Relaxed structures: Cu2SnS3

Biaxial strain was applied to Cu2SnS3 in the (100) plane. Positive strain is tensile. The atoms and the rest of the lattice relaxed, so that the only stress is the imposed one.

Cu2SnS3 (Cc), relaxed in PBE+D3 (SIESTA):
{"group": "Cc", "cell": {"a": 6.669, "b": 11.54, "c": 6.696, "beta": 109.73}, "sites": [["Cu", "4a", 0.0111, 0.2516, 0.5124], ["Cu", "4a", 0.0213, 0.4194, 0.0124], ["S", "4a", 0.1116, 0.4149, 0.3753], ["S", "4a", 0.1471, 0.2638, 0.8753], ["S", "4a", 0.1542, 0.0925, 0.3995], ["Sn", "4a", 0.0019, 0.0936, 0.9962]]}

Cu2SnS3 (Cc), -1.6% biaxial strain in the (100) plane, relaxed in PBEsol (VASP):
{"group": "Cc", "cell": {"a": 6.658, "b": 11.235, "c": 6.514, "beta": 109.17}, "sites": [["Cu", "4a", 0.0089, 0.2503, 0.5129], ["Cu", "4a", 0.0177, 0.4192, 0.0105], ["S", "4a", 0.1146, 0.4141, 0.3764], ["S", "4a", 0.1513, 0.2635, 0.8773], ["S", "4a", 0.1564, 0.0913, 0.3994], ["Sn", "4a", 0.4984, 0.406, 0.4945]]}

Cu2SnS3 (Cc), -1.6% biaxial strain in the (100) plane, relaxed in PBE+D3 (SIESTA):
{"group": "Cc", "cell": {"a": 6.731, "b": 11.355, "c": 6.589, "beta": 109.17}, "sites": [["Cu", "4a", 0.0081, 0.2507, 0.5124], ["Cu", "4a", 0.0173, 0.42, 0.0098], ["S", "4a", 0.1144, 0.4139, 0.3755], ["S", "4a", 0.1511, 0.2642, 0.8767], ["S", "4a", 0.1571, 0.0918, 0.4009], ["Sn", "4a", 0.4994, 0.4059, 0.4957]]}

Cu2SnS3 (Cc), -0.8% biaxial strain in the (100) plane, relaxed in PBEsol (VASP):
{"group": "Cc", "cell": {"a": 6.626, "b": 11.327, "c": 6.567, "beta": 109.44}, "sites": [["Cu", "4a", 0.0107, 0.2511, 0.5131], ["Cu", "4a", 0.0198, 0.4188, 0.0116], ["S", "4a", 0.113, 0.4148, 0.3761], ["S", "4a", 0.1495, 0.263, 0.8768], ["S", "4a", 0.1548, 0.0919, 0.3986], ["Sn", "4a", 0.4995, 0.4066, 0.4947]]}

Cu2SnS3 (Cc), -0.8% biaxial strain in the (100) plane, relaxed in PBE+D3 (SIESTA):
{"group": "Cc", "cell": {"a": 6.699, "b": 11.448, "c": 6.643, "beta": 109.45}, "sites": [["Cu", "4a", 0.0097, 0.2513, 0.5123], ["Cu", "4a", 0.0193, 0.4196, 0.011], ["S", "4a", 0.113, 0.4145, 0.3753], ["S", "4a", 0.1492, 0.264, 0.876], ["S", "4a", 0.1556, 0.0921, 0.4003], ["Sn", "4a", 0.0006, 0.0939, 0.996]]}

Cu2SnS3 (Cc), +0.8% biaxial strain in the (100) plane, relaxed in PBEsol (VASP):
{"group": "Cc", "cell": {"a": 6.567, "b": 11.509, "c": 6.673, "beta": 109.97}, "sites": [["Cu", "4a", 0.4763, 0.0814, 0.4863], ["Cu", "4a", 0.4867, 0.2477, 0.9867], ["S", "4a", 0.3481, 0.4074, 0.1026], ["S", "4a", 0.3545, 0.2373, 0.6245], ["S", "4a", 0.3893, 0.0843, 0.1243], ["Sn", "4a", 0.4978, 0.4072, 0.5047]]}

Cu2SnS3 (Cc), +0.8% biaxial strain in the (100) plane, relaxed in PBE+D3 (SIESTA):
{"group": "Cc", "cell": {"a": 6.639, "b": 11.632, "c": 6.75, "beta": 110.01}, "sites": [["Cu", "4a", 0.4771, 0.0806, 0.4869], ["Cu", "4a", 0.4873, 0.2478, 0.9873], ["S", "4a", 0.3474, 0.4073, 0.101], ["S", "4a", 0.3546, 0.2362, 0.6253], ["S", "4a", 0.3896, 0.0847, 0.125], ["Sn", "4a", 0.4967, 0.4064, 0.5035]]}

Cu2SnS3 (Cc), +1.6% biaxial strain in the (100) plane, relaxed in PBEsol (VASP):
{"group": "Cc", "cell": {"a": 6.54, "b": 11.601, "c": 6.726, "beta": 110.23}, "sites": [["Cu", "4a", 0.4749, 0.0814, 0.4854], ["Cu", "4a", 0.4855, 0.2472, 0.9865], ["S", "4a", 0.3495, 0.4072, 0.1033], ["S", "4a", 0.3562, 0.2374, 0.625], ["S", "4a", 0.3903, 0.084, 0.1245], ["Sn", "4a", 0.4963, 0.4074, 0.5044]]}

Cu2SnS3 (Cc), +1.6% biaxial strain in the (100) plane, relaxed in r2SCAN (VASP):
{"group": "Cc", "cell": {"a": 6.588, "b": 11.684, "c": 6.769, "beta": 110.14}, "sites": [["Cu", "4a", 0.4752, 0.0822, 0.4856], ["Cu", "4a", 0.4853, 0.2463, 0.9861], ["S", "4a", 0.3524, 0.4093, 0.1065], ["S", "4a", 0.3572, 0.2399, 0.6235], ["S", "4a", 0.386, 0.0837, 0.123], ["Sn", "4a", 0.4966, 0.4077, 0.5043]]}

Cu2SnS3 (Cc), +1.6% biaxial strain in the (100) plane, relaxed in PBE+D3 (SIESTA):
{"group": "Cc", "cell": {"a": 6.611, "b": 11.725, "c": 6.804, "beta": 110.28}, "sites": [["Cu", "4a", 0.4757, 0.0806, 0.486], ["Cu", "4a", 0.4859, 0.2474, 0.987], ["S", "4a", 0.3489, 0.407, 0.1017], ["S", "4a", 0.3563, 0.2362, 0.6258], ["S", "4a", 0.3907, 0.0844, 0.1252], ["Sn", "4a", 0.4952, 0.4067, 0.5033]]}

Cu2SnS3 (Cc), +1.6% biaxial strain in the (100) plane, other dimensions held, relaxed in PBEsol (VASP):
{"group": "Cc", "cell": {"a": 6.608, "b": 11.601, "c": 6.726, "beta": 110.0}, "sites": [["Cu", "4a", 0.4764, 0.0816, 0.4864], ["Cu", "4a", 0.4868, 0.2471, 0.9868], ["S", "4a", 0.3486, 0.4073, 0.1029], ["S", "4a", 0.355, 0.2379, 0.6244], ["S", "4a", 0.3885, 0.0841, 0.1241], ["Sn", "4a", 0.4973, 0.4074, 0.5044]]}

Cu2SnS3 (Cc), +1.6% biaxial strain in the (100) plane, other dimensions held, relaxed in PBE+D3 (SIESTA):
{"group": "Cc", "cell": {"a": 6.681, "b": 11.725, "c": 6.804, "beta": 110.03}, "sites": [["Cu", "4a", 0.4774, 0.0807, 0.4872], ["Cu", "4a", 0.4872, 0.2472, 0.9872], ["S", "4a", 0.3479, 0.4071, 0.1013], ["S", "4a", 0.3549, 0.2367, 0.6251], ["S", "4a", 0.3889, 0.0845, 0.125], ["Sn", "4a", 0.4963, 0.4067, 0.5033]]}
